Relaxed structures: GaPb2Sn2

Films of GaPb2Sn2 with (100) faces were cut to different thicknesses. Each has the bulk's composition, and bare surfaces. Indices refer to the conventional cell of the ordered crystal (P2/c). The in-plane lattice was held at the bulk's, and all atoms relaxed.

The (100) surface of GaPb2Sn2 (P2/c), 6.1 Å film, relaxed in PBEsol (GPAW):
10
Lattice="6.6543 0 0 0 6.6498 0 0 0 16.392" pbc="T T F"
Pb 6.045 0.78 6.681
Sn 3.734 3.025 6.651
Pb 0.609 4.105 6.681
Sn 2.92 6.35 6.651
Ga 1.714 1.645 8.196
Ga 4.94 4.97 8.196
Sn 3.734 0.266 9.741
Pb 6.045 2.51 9.711
Sn 2.92 3.59 9.741
Pb 0.609 5.835 9.711

The (100) surface of GaPb2Sn2 (P2/c), 12.2 Å film, relaxed in PBEsol (GPAW):
20
Lattice="6.6543 0 0 0 6.6498 0 0 0 22.5069" pbc="T T F"
Pb 6.056 0.776 6.66
Sn 3.772 3.027 6.701
Pb 0.599 4.101 6.66
Sn 2.882 6.352 6.701
Ga 1.733 1.714 8.275
Ga 4.921 5.039 8.275
Sn 3.829 0.433 9.84
Pb 6.072 2.683 9.777
Sn 2.826 3.758 9.84
Pb 0.583 6.008 9.777
Pb 6.072 0.59 12.73
Sn 3.829 2.84 12.666
Pb 0.583 3.915 12.73
Sn 2.826 6.165 12.666
Ga 1.733 1.559 14.232
Ga 4.921 4.884 14.232
Sn 3.772 0.246 15.806
Pb 6.056 2.497 15.847
Sn 2.882 3.571 15.806
Pb 0.599 5.822 15.847

The (100) surface of GaPb2Sn2 (P2/c), 18.3 Å film, relaxed in PBEsol (GPAW):
30
Lattice="6.6543 0 0 0 6.6498 0 0 0 28.6217" pbc="T T F"
Pb 6.049 0.796 6.645
Sn 3.763 3.041 6.587
Pb 0.605 4.121 6.645
Sn 2.891 6.366 6.587
Ga 1.802 1.721 8.238
Ga 4.853 5.046 8.238
Pb 6.068 2.668 9.732
Pb 0.586 5.993 9.732
Sn 3.79 0.394 9.913
Sn 2.865 3.719 9.913
Pb 6.088 0.592 12.664
Sn 3.827 2.85 12.709
Pb 0.566 3.917 12.664
Sn 2.827 6.174 12.709
Ga 1.745 1.628 14.311
Ga 4.909 4.953 14.311
Sn 3.827 0.406 15.913
Sn 2.827 3.731 15.913
Pb 6.088 2.664 15.958
Pb 0.566 5.989 15.958
Sn 3.79 2.862 18.709
Sn 2.865 6.187 18.709
Pb 6.068 0.588 18.89
Pb 0.586 3.913 18.89
Ga 1.802 1.535 20.384
Ga 4.853 4.86 20.384
Sn 3.763 0.215 22.034
Pb 6.049 2.46 21.977
Sn 2.891 3.54 22.034
Pb 0.605 5.785 21.977
